Orthorhombic BeHg3S3Te from first principles

This crystal was built from MgPb3S3Te (Pmm2; itself made from PbS by substitution) by replacing Pb by Sn, then replacing Mg by Cd, then replacing Sn by Hg, then replacing Cd by Be.

How was it computed?
VASP relaxed the cell in PBEsol, with PBE PAW potentials (Be, S, Te, Hg), a 450 eV cutoff, Gaussian smearing of 0.1 eV. A copy was also relaxed with the machine-learned potential MACE-MPA-0.

Computing times, on virtual CPUs of a shared server
Method | k-points | One run
PBEsol (VASP) | 10×7×5 | 3.3 min on 1 CPU
MACE-MPA-0 | n/a | under 1 s on 1 CPU
One run is the wall time to compute the 8-atom cell from scratch, at fixed geometry with those k-points, plus any analysis of its bands, orbitals and charges, which differs between methods.

A machine-learned potential finds that this structure, once disturbed, distorts and gains at least 200 meV per atom. The density of states is a broadened average over interpolated bands, and can be 20% or more from the value at the Fermi level itself. The formation energy's elemental references include the S8 molecule.

Where are the atoms?
data_BeHg3S3Te
_symmetry_space_group_name_H-M 'Pmm2'
_symmetry_Int_Tables_number 25
_cell_length_a 3.616
_cell_length_b 5.615
_cell_length_c 8.052
_cell_angle_alpha 90
_cell_angle_beta 90
_cell_angle_gamma 90
loop_
_atom_site_label
_atom_site_fract_x
_atom_site_fract_y
_atom_site_fract_z
Be1 0 0 0.0537
S1 0 0.5 0.4787
S2 0 0.5 0.0073
S3 0.5 0 0.1958
Te1 0.5 0 0.7895
Hg1 0 0 0.4878
Hg2 0.5 0.5 0.7464
Hg3 0.5 0.5 0.2407

What does the calculation predict?
Property | PBEsol | MACE-MPA-0
Formation energy (eV/atom) | −0.062 | −0.009
Volume per atom (Å³) | 20.44 | 21.98
Density of states at E_F (states/eV per atom) | 0.35 | n/a

It has no band gap in PBEsol, and the states at the Fermi level are mainly S p and Te p.

What is known of its stability?
At 0 K, MACE-MPA-0 finds it unstable, with imaginary vibration at the zone centre (down to 331i cm⁻¹).